Relaxed structures: Zr6Bi2As

In Zr6Bi2As, one Zr atom in 18 (11-fold site) was replaced by Y or Hf. All runs used one cell of 27 atoms, in which the atoms and the lattice relaxed.

Zr6Bi2As (P31m), relaxed in r2SCAN:
{"group": "P31m", "cell": {"a": 7.747, "c": 3.905}, "sites": [["As", "1a", 0, 0, 0.5001], ["Bi", "2b", "1/3", "2/3", 0.9999], ["Zr", "3c", 0, 0.3802, 0.4999], ["Zr", "3c", 0, 0.7568, 0.0002]]}

Zr6Bi2As (started in P31m), relaxed in PBEsol:
{"group": "P-62m", "cell": {"a": 7.681, "c": 3.852}, "sites": [["As", "1a", 0, 0, 0], ["Bi", "2d", "1/3", "2/3", 0.5], ["Zr", "3f", 0, 0.6197, 0], ["Zr", "3g", 0, 0.2439, 0.5]]}

Zr6Bi2As (P31m), relaxed in HSE06:
{"group": "P31m", "cell": {"a": 7.708, "c": 3.891}, "sites": [["As", "1a", 0, 0, 0.4997], ["Bi", "2b", "1/3", "2/3", 0.0002], ["Zr", "3c", 0, 0.2427, 0.9997], ["Zr", "3c", 0, 0.6199, 0.5003]]}

Y substituting for Zr (11-fold site) in Zr6Bi2As (P31m), 1 in 18, relaxed in r2SCAN:
27
Lattice="7.7519 0.0118 3.9499 -3.8657 6.6957 3.95 -3.8861 -6.7074 3.9499" pbc="T T T"
Zr -1.484 -2.541 1.973
As -0.001 0.002 1.973
Zr 2.942 0.015 1.973
Y -1.52 2.632 1.971
Zr -2.937 -5.101 3.907
Bi -0.012 -4.466 3.95
Bi 3.874 -2.223 3.95
Zr 5.886 -0.008 3.907
Zr 0.936 -1.621 3.952
Zr -1.864 -0.008 3.984
Zr 0.938 1.61 3.984
Bi -3.901 2.218 3.983
Bi 0.03 4.488 3.983
Zr -2.925 5.066 3.972
Zr 2.398 -4.154 5.919
Zr -1.496 -2.558 5.921
Zr -4.785 -0.013 5.93
As 0.005 -0.009 5.939
Zr 2.963 0.017 5.921
Zr -1.477 2.558 5.936
Zr 2.404 4.138 5.93
Bi -0.036 -4.478 7.866
Bi 3.896 -2.208 7.866
Zr 0.943 -1.633 7.877
Zr -1.869 0.001 7.911
Zr 0.934 1.619 7.911
As 0.023 -0.04 9.864

Y substituting for Zr (11-fold site) in Zr6Bi2As (P31m), 1 in 18, relaxed in PBEsol:
27
Lattice="7.6874 0.0157 3.8962 -3.8302 6.634 3.8963 -3.8573 -6.6497 3.8962" pbc="T T T"
Zr -1.47 -2.518 1.947
As 0.004 -0.007 1.946
Zr 2.916 0.014 1.947
Y -1.506 2.608 1.943
Zr -2.915 -5.052 3.857
Bi -0.017 -4.428 3.897
Bi 3.843 -2.2 3.897
Zr 0.932 -1.614 3.901
Zr -1.854 -0.005 3.923
Zr 5.832 -0.001 3.857
Zr 0.932 1.602 3.923
Bi -3.87 2.194 3.931
Bi 0.035 4.448 3.931
Zr -2.892 5.009 3.917
Zr 2.375 -4.114 5.837
Zr -1.487 -2.53 5.839
Zr 2.935 0.023 5.839
Zr -4.748 -0.018 5.851
As 0.004 -0.007 5.856
Zr -1.465 2.537 5.858
Zr 2.389 4.103 5.851
Bi -0.04 -4.437 7.757
Bi 3.863 -2.184 7.757
Zr 0.938 -1.625 7.766
Zr -1.857 0.001 7.804
Zr 0.928 1.609 7.804
As 0.024 -0.042 9.732

Y substituting for Zr (11-fold site) in Zr6Bi2As (P31m), 1 in 18, relaxed in HSE06:
27
Lattice="7.7114 0.0092 3.9362 -3.848 6.6649 3.9368 -3.8637 -6.6737 3.9362" pbc="T T T"
Zr -1.476 -2.527 1.965
As 0.002 -0.003 1.965
Zr 2.926 0.014 1.965
Y -1.514 2.622 1.963
Zr -2.923 -5.077 3.894
Bi -0.01 -4.445 3.935
Bi 3.855 -2.213 3.935
Zr 0.93 -1.61 3.939
Zr 5.859 -0.007 3.894
Zr -1.85 -0.006 3.969
Zr 0.93 1.599 3.969
Bi -3.882 2.208 3.97
Bi 0.029 4.466 3.97
Zr -2.912 5.044 3.957
Zr 2.387 -4.135 5.899
Zr -1.487 -2.546 5.899
Zr -4.761 -0.011 5.91
As 0.005 -0.009 5.919
Zr 2.949 0.015 5.899
Zr -1.469 2.545 5.914
Zr 2.39 4.118 5.91
Bi -0.036 -4.455 7.838
Bi 3.876 -2.196 7.838
Zr 0.936 -1.621 7.854
Zr -1.855 0.002 7.886
Zr 0.926 1.608 7.886
As 0.022 -0.039 9.833

Hf substituting for Zr (11-fold site) in Zr6Bi2As (P31m), 1 in 18, relaxed in r2SCAN:
27
Lattice="7.7407 -0.0078 3.8999 -3.8769 6.7149 3.8994 -3.8636 -6.7076 3.8999" pbc="T T T"
As 0.027 -0.047 1.948
Hf -1.469 2.545 1.948
Zr -1.462 -2.552 1.953
Zr 2.941 -0.01 1.953
Zr -2.94 -5.071 3.92
Bi -0.003 -4.481 3.902
Bi -3.869 -2.223 3.899
Bi 3.882 -2.238 3.902
Zr 0.952 -1.648 3.911
Zr -1.877 0.019 3.88
Zr 5.862 0.011 3.92
Zr 0.922 1.635 3.88
Bi 3.859 2.239 3.899
Zr -2.925 5.066 3.881
Zr -1.476 -2.547 5.846
Zr -4.798 0.007 5.849
As 0.004 -0.007 5.844
Zr 2.944 0.005 5.846
Zr -1.476 2.557 5.847
Zr 2.393 4.158 5.849
Zr 2.399 -4.155 5.854
Bi -3.865 -2.227 7.797
Zr 0.942 -1.631 7.807
Zr -1.879 0.008 7.8
Zr 0.933 1.632 7.8
Bi 3.861 2.234 7.797
As -0.001 0.001 9.758

Hf substituting for Zr (11-fold site) in Zr6Bi2As (P31m), 1 in 18, relaxed in PBEsol:
27
Lattice="7.6783 -0.0074 3.8461 -3.8452 6.6601 3.8455 -3.8327 -6.6533 3.8461" pbc="T T T"
Zr -1.444 -2.529 1.927
As 0.03 -0.051 1.92
Zr 2.912 -0.014 1.927
Hf -1.459 2.527 1.921
Bi -0.006 -4.447 3.85
Bi -3.834 -2.202 3.843
Bi 3.854 -2.218 3.85
Zr -1.865 0.022 3.825
Zr 0.913 1.626 3.825
Bi 3.824 2.219 3.843
Zr -2.896 5.016 3.826
Zr -2.918 -5.024 3.866
Zr 0.949 -1.644 3.858
Zr 5.81 0.015 3.866
Zr 2.38 -4.123 5.773
Zr -1.462 -2.521 5.765
Zr -4.764 0.006 5.769
As 0.005 -0.009 5.762
Zr 2.914 0.005 5.765
Zr -1.465 2.537 5.767
Zr 2.377 4.129 5.769
Bi -3.83 -2.207 7.691
Zr 0.938 -1.625 7.698
Zr -1.868 0.011 7.692
Zr 0.924 1.623 7.692
Bi 3.827 2.213 7.691
As 0.001 -0.002 9.624

Hf substituting for Zr (11-fold site) in Zr6Bi2As (P31m), 1 in 18, relaxed in HSE06:
27
Lattice="7.703 -0.0082 3.8885 -3.8583 6.6828 3.888 -3.8444 -6.6751 3.8885" pbc="T T T"
Zr -1.45 -2.535 1.947
As 0.031 -0.054 1.943
Zr 2.92 -0.012 1.947
Hf -1.466 2.539 1.939
Zr -2.928 -5.051 3.909
Bi -0.004 -4.461 3.892
Bi 3.865 -2.227 3.892
Zr 0.946 -1.638 3.903
Zr -1.862 0.021 3.869
Zr 5.839 0.01 3.909
Zr 0.913 1.623 3.869
Zr -2.912 5.044 3.871
Zr 2.392 -4.143 5.837
Zr -1.472 -2.53 5.827
Zr -4.776 0.003 5.831
As 0.003 -0.006 5.827
Zr 2.927 0.01 5.827
Zr -1.467 2.541 5.83
Zr 2.385 4.137 5.831
Bi -0.008 -4.447 7.77
Bi -3.845 -2.214 7.779
Bi 3.855 -2.216 7.77
Zr 0.934 -1.619 7.781
Zr -1.865 0.007 7.779
Zr 0.926 1.619 7.779
Bi 3.84 2.223 7.779
As 0 -0.001 9.73
